Relaxed structures: CaMg4Yb

In CaMg4Yb, every Yb atom was replaced by Sc, Y or Er. Each began in the structure of CaMg4Yb, and the atoms and the lattice relaxed within its symmetry.

CaMg4Sc (P-6m2), held on the lattice of CaMg4Yb, relaxed in PBEsol (VASP):
{"group": "P-6m2", "cell": {"a": 6.22, "c": 9.827}, "sites": [["Ca", "2g", 0, 0, 0.3075], ["Mg", "2h", "1/3", "2/3", 0.2509], ["Mg", "3j", 0.1645, 0.329, 0], ["Mg", "3k", 0.5064, 0.0127, 0.5], ["Sc", "2i", "2/3", "1/3", 0.175]]}
